Mg2PtPd (I4/mmm)

The starting structure is a calculated one from the Open Quantum Materials Database.

Method
Structure relaxed by r2SCAN in our DFT code. Relaxed separately: PBEsol (our DFT code).

Computing times, on virtual CPUs of a shared Intel Xeon server
Method | k-points | One run
r2SCAN (our DFT code) | 11×11×11 | 70 s on 1 CPU
PBEsol (our DFT code) | 11×11×11 | 45 s on 1 CPU
SCAN+rVV10 (VASP) | 11×11×11 | not given
rSCAN (GPAW) | 11×11×11 | not given
HSE06 (our DFT code) | 9×9×9 | 89 s on 4 CPUs
HSE12s (our DFT code) | 9×9×9 | 73 s on 4 CPUs
One run is the wall time to compute the 4-atom cell from scratch, at fixed geometry with those k-points, plus any analysis of its bands, orbitals and charges, which differs between methods.

The plasma energy is the unscreened one, from the bands' slopes on the Fermi surface, which was sampled on a fine grid of its own, and not on the k-mesh. It is not the plasmon's energy, which is shifted by transitions between bands. Among metals that have been measured, Drude fits to optical data mostly come within 10% of such values for simple and noble metals. They are up to about 40% lower for transition metals and their compounds, and lower still for strongly correlated ones. The mean over directions is a root mean square. Spin-orbit coupling can matter with Pt: in tests on metals with 5d elements, it lowered the plasma energy by 5% typically and 17% at most. The resistivity is only the part that phonons cause in a perfect, ordered crystal, by the Boltzmann equation with harmonic phonons and no thermal expansion. In tests, half of 74 compounds measured 1.1 to 2 times r2SCAN's value, or 1.2 to 2.1 times PBEsol's, in part from their defects. A quarter measured more, carbides often several times as much, and a few about a third less than was computed. Spin-orbit coupling is left out, and can matter with Pt: in tests with Ta, W, Re, Ir and Pt, leaving it out put the resistivity 4 to 36% low. The mean over directions is the inverse of the mean conductivity, and is near a polycrystal's value.

Properties
Formation energy (eV/atom): r2SCAN gives −0.830, PBEsol gives −0.770
Volume per atom (Å³): r2SCAN gives 15.54, PBEsol gives 15.40
Resistivity from phonons at 300 K (mean over directions), in μΩ cm: r2SCAN gives 3.14, PBEsol gives 2.94
Drude plasma energy (mean over directions), in eV: r2SCAN gives 6.88, PBEsol gives 6.77

It has no band gap in r2SCAN. It has none in HSE06 or HSE12s either. The force field EAM has no result, as it relaxes the crystal to another structure.

Stability
At 0 K, r2SCAN finds no imaginary vibration in a supercell of 256 atoms. The machine-learned potential PET-MAD-S 1.6 relaxes the crystal into a higher symmetry, or very nearly so.

Structure
The crystal is tetragonal (I4/mmm). Its primitive cell in JSON:
{"lattice_angstrom": [[-2.1405, 2.1405, 3.3915], [2.1405, -2.1405, 3.3915], [2.1405, 2.1405, -3.3915]], "species": ["Mg", "Mg", "Pd", "Pt"], "fractional": [[0.75, 0.25, 0.5], [0.25, 0.75, 0.5], [0.0, 0.0, 0.0], [0.5, 0.5, 0.0]]}